Computed properties of PbSn5SeS5 (P1)

PbSn5SeS5 was modelled from PbSn5Te6 (C2/m) by replacing Te by Se, then replacing 83.3% of the Se by S in an ordered pattern.

Structure relaxed by PBEsol in the program VASP. Relaxed separately: the machine-learned potential PET-MAD-S 1.6 and r2SCAN (VASP).

Computing times, on virtual CPUs of a shared Intel Xeon server
Method | k-points | One run
PBEsol (VASP) | 4×4×4 | 5.6 min on 2 CPUs
r2SCAN (VASP) | 4×4×4 | 2.6 min on 8 CPUs
PBE0-1/3 (VASP) | 2×2×2 | 2.3 min on 16 CPUs
HSE06 (VASP) | 2×2×2 | 2.4 min on 16 CPUs
PET-MAD-S 1.6 | n/a | under 1 s on 1 CPU
One run is the wall time to compute the 12-atom cell from scratch, at fixed geometry with those k-points, plus any analysis of its bands, orbitals and charges, which differs between methods.

Spin-orbit coupling is left out of the properties listed below, though the crystal holds Pb. The formation energy's elemental references include the S8 molecule.

Triclinic, P1 (No. 1), with a = 7.102 Å, b = 7.102 Å, c = 7.113 Å, α = 70.5°, β = 80.4°, γ = 60.1°
Sn (0.991, 0.501, 0.499), (0.671, 0.667, 0.993), (0.331, 0.331, 0.992), (0.330, 0.841, 0.502), (0.675, 0.156, 1/2)
S (0.999, 0.255, 0.252), (0.009, 0.738, 0.751), (0.667, 0.914, 0.261), (0.342, 0.082, 0.749), (0.655, 0.430, 0.751)
Se (0.339, 0.577, 0.255)
Pb (0.993, 0.008, 0.995)

Sn has 5 S at 2.82 to 3.00 and 1 Se at 2.91 to 2.98 Å; Pb has 5 S at 2.92 to 2.95 and 1 Se at 3.01 Å.

Property | PBEsol | PET-MAD-S 1.6 | r2SCAN
Band gap (eV) | n/a | n/a | 0.72
Formation energy (eV/atom) | −0.469 | −0.479 | −0.452
Volume per atom (Å³) | 24.43 | 26.77 | 26.77
Bulk modulus (GPa) | n/a | 27 | n/a
Harmonic-mean hole mass (m_e) | n/a | n/a | 0.44

At 0 K, PET-MAD-S 1.6 finds no imaginary vibration at the zone centre.